Crystal record: KLaC2O6 (C2/m)

The starting structure is that of BaCO3 (C2/m), with Ba replaced by equal parts of K and La in one ordered arrangement.

We optimised the atoms and lattice with plane-wave PBEsol in Quantum ESPRESSO, keeping the symmetry. For comparison we relaxed it with the machine-learned potential MACE-MPA-0.

Computing times, on virtual CPUs of a shared server
Method | k-points | One run
PBEsol (Quantum ESPRESSO) | 7×7×4 | 4.8 min on 8 CPUs
MACE-MPA-0 | n/a | under 1 s on 1 CPU
One run is the wall time to compute the 10-atom cell from scratch, at fixed geometry with those k-points, plus any analysis of its bands, orbitals and charges, which differs between methods.

The formation energy's elemental references include diamond-cubic C.

The crystal is monoclinic, C2/m (No. 12), with a = 7.182 Å, b = 5.034 Å, c = 8.476 Å, β = 114.1°. Its sites are C 4i (0.035, 0, 0.707); O 8j (0.384, 0.277, 0.230), 4i (0.137, 0, 0.433); K 2b (0, 1/2, 0); La 2d (0, 1/2, 1/2).

At 0 K, MACE-MPA-0 finds it unstable, with imaginary vibration at the zone centre (down to 86i cm⁻¹).

Band gap (eV): PBEsol gives 4.23
Formation energy (eV/atom): PBEsol gives −2.211, MACE-MPA-0 gives −2.332
Volume per atom (Å³): PBEsol gives 13.99, MACE-MPA-0 gives 14.81

In PBEsol the gap is indirect; the valence edge is mainly O p; the conduction edge is mainly La f.